Ta7NbPb (Imm2)

Ta7NbPb was derived from Nb8In (I4/mmm) by replacing In by Pb, then replacing 87.5% of the Nb by Ta in an ordered pattern.

The geometry is from r2SCAN (our DFT code, 500 eV cutoff) under symmetry constraints. Values from the hybrid HSE06 (our DFT code), PBEsol (our DFT code) and the machine-learned potential SevenNet-0 follow a separate relaxation.

Computing times, on virtual CPUs of a shared AMD EPYC server
Method | k-points | One run
r2SCAN (our DFT code) | 9×9×9 | 3 min on 2 CPUs
r2SCAN (VASP) | 9×9×9 | not given
PBEsol (our DFT code) | 9×9×9 | 3.1 min on 1 CPU
OFR2 (VASP) | 9×9×9 | not given
r2SCAN+rVV10 (our DFT code) | 9×9×9 | 2.5 min on 1 CPU
HSE06 (our DFT code) | 9×9×9 | 1.8 min on 16 CPUs
SevenNet-0 | n/a | under 1 s on 1 CPU
One run is the wall time to compute the 9-atom cell from scratch, at fixed geometry with those k-points, plus any analysis of its bands, orbitals and charges, which differs between methods.

HSE06 tends to make a metal's bands too wide and its moments too large, so a GGA is often nearer to measurement. The density of states is a broadened average over interpolated bands, and can be 20% or more from the value at the Fermi level itself.

The crystal is orthorhombic, Imm2 (No. 44), with a = 3.437 Å, b = 10.240 Å, c = 9.569 Å. Its sites are Ta 4d (0, 0.3274, 0.329), 4d (0, 0.3256, 0.671), 4d (0, 0.3419, 0.999), 2a (0, 0, 0.671); Nb 2a (0, 0, 0.329); Pb 2a (0, 0, 0.001).

Property | r2SCAN | HSE06 | PBEsol | SevenNet-0
Formation energy (eV/atom) | 0.085 | 0.037 | 0.102 | 0.105
Volume per atom (Å³) | 18.71 | 18.72 | 18.31 | 18.72
Bulk modulus (GPa) | n/a | n/a | n/a | 162
Density of states within 0.4 eV of E_F (states/eV per atom) | 0.82 | 0.61 | 0.89 | n/a

It has no band gap in r2SCAN, and the states at the Fermi level are mainly Ta d. It has none in HSE06 either.

At 0 K, SevenNet-0 finds no imaginary vibration in a supercell of 36 atoms. In r2SCAN it is unstable against its elements.